Relaxed structures: Hf3ZrSeTe7

In a sheet of Hf3ZrSeTe7, one Hf atom in 12 (site 1 of 3) was replaced by Ta or Bi. All runs used one cell of 48 atoms, in which the atoms and the in-plane lattice relaxed.

A sheet of Hf3ZrSeTe7, relaxed in r2SCAN:
48
Lattice="-7.9715 13.811 0 -7.9715 -13.811 0 0 0 16.6275" pbc="T T F"
Te -11.957 -4.64 6.543
Te -7.971 -4.64 6.543
Te -3.986 -4.64 6.543
Te -13.95 -1.114 6.501
Te -9.964 -1.114 6.501
Te -5.979 -1.114 6.501
Te -1.993 -1.114 6.501
Te -7.971 9.171 6.543
Te -7.971 -11.505 6.615
Te -9.964 -8.06 6.635
Te -5.979 -8.06 6.635
Te -11.957 2.306 6.615
Te -7.971 2.306 6.615
Te -3.986 2.306 6.615
Te -9.964 5.751 6.635
Te -5.979 5.751 6.635
Zr -13.95 -3.404 8.305
Zr -9.964 -3.404 8.305
Zr -5.979 -3.404 8.305
Zr -1.993 -3.404 8.305
Hf -11.957 -0.059 8.31
Hf -7.971 -0.059 8.31
Hf -3.986 -0.059 8.31
Hf -7.971 13.752 8.31
Hf -11.957 -6.883 8.361
Hf -7.971 -6.883 8.361
Hf -3.986 -6.883 8.361
Hf -13.95 3.438 8.373
Hf -9.964 3.438 8.373
Hf -5.979 3.438 8.373
Hf -1.993 3.438 8.373
Hf -7.971 6.928 8.361
Se -11.957 -2.295 9.743
Se -7.971 -2.295 9.743
Se -3.986 -2.295 9.743
Se -7.971 11.516 9.743
Te -7.971 -9.203 10.104
Te -9.964 -5.699 10.095
Te -5.979 -5.699 10.095
Te -13.95 1.086 10.067
Te -9.964 1.086 10.067
Te -5.979 1.086 10.067
Te -1.993 1.086 10.067
Te -11.957 4.608 10.104
Te -7.971 4.608 10.104
Te -3.986 4.608 10.104
Te -9.964 8.112 10.095
Te -5.979 8.112 10.095

A sheet of Hf3ZrSeTe7, relaxed in PBEsol:
48
Lattice="-7.7596 13.4376 0 -7.7596 -13.4376 0 0 0 16.6275" pbc="T T F"
Te -11.639 -4.497 6.518
Te -7.76 -4.497 6.518
Te -3.88 -4.497 6.518
Te -13.579 -1.091 6.487
Te -9.699 -1.091 6.487
Te -5.82 -1.091 6.487
Te -1.94 -1.091 6.487
Te -7.76 8.94 6.518
Te -7.76 -11.205 6.576
Te -9.699 -7.845 6.581
Te -5.82 -7.845 6.581
Te -11.639 2.232 6.576
Te -7.76 2.232 6.576
Te -3.88 2.232 6.576
Te -9.699 5.592 6.581
Te -5.82 5.592 6.581
Hf -11.639 -6.688 8.341
Hf -7.76 -6.688 8.341
Hf -3.88 -6.688 8.341
Zr -13.579 -3.311 8.326
Zr -9.699 -3.311 8.326
Zr -5.82 -3.311 8.326
Zr -1.94 -3.311 8.326
Hf -11.639 -0.058 8.326
Hf -7.76 -0.058 8.326
Hf -3.88 -0.058 8.326
Hf -7.76 6.749 8.341
Hf -7.76 13.38 8.326
Hf -13.579 3.349 8.359
Hf -9.699 3.349 8.359
Hf -5.82 3.349 8.359
Hf -1.94 3.349 8.359
Se -11.639 -2.239 9.803
Se -7.76 -2.239 9.803
Se -3.88 -2.239 9.803
Se -7.76 11.198 9.803
Te -7.76 -8.952 10.118
Te -9.699 -5.566 10.117
Te -5.82 -5.566 10.117
Te -13.579 1.071 10.1
Te -9.699 1.071 10.1
Te -5.82 1.071 10.1
Te -1.94 1.071 10.1
Te -11.639 4.486 10.118
Te -7.76 4.486 10.118
Te -3.88 4.486 10.118
Te -9.699 7.872 10.117
Te -5.82 7.872 10.117

Ta substituting for Hf (site 1 of 3) in a sheet of Hf3ZrSeTe7, 1 in 12, relaxed in r2SCAN:
48
Lattice="-7.9098 13.7112 0 -7.9098 -13.7112 0 0 0 16.6275" pbc="T T F"
Te -11.859 -4.578 6.528
Te -7.91 -4.603 6.523
Te -3.961 -4.578 6.528
Te -13.837 -1.103 6.49
Te -9.829 -1.083 6.49
Te -5.99 -1.083 6.49
Te -1.982 -1.103 6.49
Te -7.91 9.101 6.539
Te -7.91 -11.409 6.599
Te -9.894 -8.003 6.62
Te -5.926 -8.003 6.62
Te -7.91 2.24 6.624
Te -11.852 2.266 6.596
Te -3.968 2.266 6.596
Te -9.895 5.705 6.621
Te -5.925 5.705 6.621
Zr -13.822 -3.368 8.311
Zr -9.899 -3.368 8.301
Zr -5.921 -3.368 8.301
Zr -1.997 -3.368 8.311
Ta -7.91 -0.151 8.296
Hf -11.843 -0.04 8.319
Hf -3.977 -0.04 8.319
Hf -7.91 13.637 8.309
Hf -11.864 -6.848 8.36
Hf -7.91 -6.799 8.358
Hf -3.955 -6.848 8.36
Hf -13.847 3.41 8.373
Hf -9.865 3.393 8.369
Hf -5.955 3.393 8.369
Hf -1.973 3.41 8.373
Hf -7.91 6.897 8.358
Se -11.851 -2.278 9.775
Se -3.969 -2.278 9.775
Se -7.91 -2.214 9.775
Se -7.91 11.448 9.764
Te -7.91 -9.146 10.111
Te -9.875 -5.643 10.108
Te -5.944 -5.643 10.108
Te -9.829 1.044 10.053
Te -5.99 1.044 10.053
Te -13.825 1.077 10.081
Te -1.994 1.077 10.081
Te -11.86 4.584 10.113
Te -7.91 4.555 10.12
Te -3.96 4.584 10.113
Te -9.883 8.054 10.106
Te -5.937 8.054 10.106

Ta substituting for Hf (site 1 of 3) in a sheet of Hf3ZrSeTe7, 1 in 12, relaxed in PBEsol:
48
Lattice="-7.6924 13.3382 0 -7.6924 -13.3382 0 0 0 16.6275" pbc="T T F"
Te -7.692 -4.456 6.494
Te -11.531 -4.448 6.501
Te -3.854 -4.448 6.501
Te -13.456 -1.076 6.473
Te -9.567 -1.06 6.474
Te -5.818 -1.06 6.474
Te -1.929 -1.076 6.473
Te -7.692 8.871 6.51
Te -7.692 -11.109 6.563
Te -9.615 -7.787 6.572
Te -5.77 -7.787 6.572
Te -11.529 2.204 6.556
Te -7.692 2.167 6.581
Te -3.856 2.204 6.556
Te -9.622 5.544 6.569
Te -5.763 5.544 6.569
Hf -11.534 -6.65 8.342
Hf -3.851 -6.65 8.342
Hf -7.692 -6.611 8.347
Zr -13.441 -3.282 8.326
Zr -9.612 -3.27 8.318
Zr -5.773 -3.27 8.318
Zr -1.943 -3.282 8.326
Ta -7.692 -0.118 8.309
Hf -11.513 -0.049 8.326
Hf -3.872 -0.049 8.326
Hf -7.692 6.705 8.338
Hf -7.692 13.269 8.326
Hf -13.463 3.318 8.364
Hf -9.599 3.3 8.357
Hf -5.786 3.3 8.357
Hf -1.922 3.318 8.364
Se -11.524 -2.216 9.83
Se -7.692 -2.166 9.826
Se -3.86 -2.216 9.83
Se -7.692 11.125 9.818
Te -7.692 -8.885 10.132
Te -9.61 -5.505 10.136
Te -5.774 -5.505 10.136
Te -9.56 1.03 10.089
Te -5.825 1.03 10.089
Te -13.446 1.06 10.116
Te -1.939 1.06 10.116
Te -7.692 4.436 10.136
Te -11.529 4.457 10.133
Te -3.855 4.457 10.133
Te -9.612 7.817 10.129
Te -5.773 7.817 10.129

Bi substituting for Hf (site 1 of 3) in a sheet of Hf3ZrSeTe7, 1 in 12, relaxed in r2SCAN:
48
Lattice="-8.0165 13.8754 0 -8.0165 -13.8754 0 0 0 16.6275" pbc="T T F"
Te -10.185 -1.229 6.449
Te -5.848 -1.229 6.449
Te -8.017 -4.653 6.545
Te -14.059 -1.14 6.524
Te -1.974 -1.14 6.524
Te -8.017 2.523 6.549
Te -8.017 -11.569 6.6
Te -10.024 -8.097 6.614
Te -6.009 -8.097 6.614
Te -12.049 -4.663 6.569
Te -3.984 -4.663 6.569
Te -12.023 2.312 6.609
Te -4.01 2.312 6.609
Te -10.022 5.805 6.644
Te -6.011 5.805 6.644
Te -8.017 9.225 6.575
Bi -8.017 0.017 8.222
Hf -12.021 -6.911 8.349
Hf -8.017 -6.917 8.333
Hf -4.012 -6.911 8.349
Zr -14.025 -3.425 8.34
Zr -10.006 -3.427 8.341
Zr -6.027 -3.427 8.341
Zr -2.008 -3.425 8.34
Hf -12.034 -0.065 8.316
Hf -3.999 -0.065 8.316
Hf -14.033 3.449 8.348
Hf -2 3.449 8.348
Hf -8.017 13.807 8.324
Hf -10.036 3.461 8.383
Hf -5.997 3.461 8.383
Hf -8.017 6.963 8.367
Se -8.017 -2.49 9.803
Se -12.028 -2.301 9.761
Se -4.005 -2.301 9.761
Se -8.017 11.574 9.766
Te -8.017 -9.248 10.074
Te -10.017 -5.775 10.08
Te -6.016 -5.775 10.08
Te -14.055 1.114 10.051
Te -1.978 1.114 10.051
Te -10.171 1.18 10.108
Te -5.862 1.18 10.108
Te -12.057 4.647 10.084
Te -8.017 4.631 10.103
Te -3.976 4.647 10.084
Te -10.025 8.132 10.101
Te -6.008 8.132 10.101

Bi substituting for Hf (site 1 of 3) in a sheet of Hf3ZrSeTe7, 1 in 12, relaxed in PBEsol:
48
Lattice="-7.817 13.5418 0 -7.817 -13.5418 0 0 0 16.6275" pbc="T T F"
Te -9.956 -1.217 6.435
Te -5.678 -1.217 6.435
Te -11.753 -4.548 6.537
Te -7.817 -4.535 6.529
Te -3.881 -4.548 6.537
Te -13.716 -1.117 6.505
Te -1.918 -1.117 6.505
Te -7.817 2.479 6.519
Te -7.817 9.016 6.537
Te -7.817 -11.302 6.576
Te -9.772 -7.907 6.58
Te -5.862 -7.907 6.58
Te -11.729 2.255 6.583
Te -3.905 2.255 6.583
Te -9.774 5.676 6.597
Te -5.86 5.676 6.597
Bi -7.817 0.007 8.233
Hf -7.817 -6.755 8.327
Hf -11.723 -6.734 8.341
Hf -3.911 -6.734 8.341
Zr -9.766 -3.358 8.349
Zr -5.868 -3.358 8.349
Zr -13.688 -3.344 8.344
Zr -1.946 -3.344 8.344
Hf -11.749 -0.073 8.327
Hf -3.885 -0.073 8.327
Hf -13.684 3.371 8.348
Hf -1.95 3.371 8.348
Hf -7.817 13.481 8.34
Hf -9.792 3.388 8.368
Hf -5.842 3.388 8.368
Hf -7.817 6.799 8.35
Se -7.817 -2.442 9.842
Se -11.734 -2.257 9.799
Se -3.9 -2.257 9.799
Se -7.817 11.28 9.811
Te -7.817 -9.018 10.1
Te -9.769 -5.648 10.108
Te -5.865 -5.648 10.108
Te -13.709 1.101 10.089
Te -1.925 1.101 10.089
Te -9.929 1.17 10.129
Te -5.705 1.17 10.129
Te -11.76 4.541 10.104
Te -7.817 4.533 10.111
Te -3.874 4.541 10.104
Te -9.774 7.928 10.12
Te -5.86 7.928 10.12
